Computed properties of WMoO4 (Imm2)

This crystal was derived from WTiO4 (Pmn21; itself made from TiO2 by substitution) by replacing Ti by Mo.

Structure relaxed by PBEsol in our DFT code.

Computing times, on virtual CPUs of a shared Intel Xeon server
Method | k-points | One run
PBEsol (our DFT code) | 11×11×11 | 2.4 min on 1 CPU
SCAN+rVV10 (VASP) | 11×11×11 | not given
HSE06 (VASP) | 6×6×6 | not given
PBEsol+DMFT (w2dynamics) | 10×10×10 | not given
One run is the wall time to compute the 6-atom cell from scratch, at fixed geometry with those k-points, plus any analysis of its bands, orbitals and charges, which differs between methods. DMFT's k-points and times are for primitive cells, which can have fewer atoms, and one run covers its bands and all the iterations of its loop.

The cell's proportions changed by 25% as it relaxed. The density of states is a broadened average over interpolated bands, and can be 20% or more from the value at the Fermi level itself.

Property | PBEsol
Formation energy (eV/atom) | −1.608
Volume per atom (Å³) | 16.86
Density of states at E_F (states/eV per atom) | 0.47
Highest phonon at Γ (cm⁻¹) | 804

It has no band gap in PBEsol, and the states at the Fermi level are mainly Mo d, W d and O p. r2SCAN in our DFT code has no result, as its relaxation didn't settle in 14 steps. The hybrid HSE06 in our DFT code has no result, as it relaxes the crystal to another structure. Dynamical mean-field theory (PBEsol+DMFT in w2dynamics; U = 3.7 eV and J = 0.53 eV on Mo d; a static U of 8 eV on O p) describes the paramagnet at 600 K. Such results depend on U and J, and some true Mott insulators stay metals. The paramagnet is a Fermi liquid. It has a mass enhancement of 1.2 and no large unscreened d moment.

At 0 K, PBEsol finds it unstable, with imaginary vibration at the zone centre (down to 181i cm⁻¹).

The crystal is orthorhombic (Imm2). Its primitive cell in extended XYZ format, in Å:
6
Lattice="-2.0308 3.0072 4.1409 2.0308 -3.0072 4.1409 2.0308 3.0072 -4.1409" pbc="T T T"
O 0 1.504 1.032
O 2.031 -0.031 2.001
O 2.031 1.504 -0.946
O 0 0.031 6.142
Mo 2.031 -1.504 3.204
W 2.031 1.504 0.99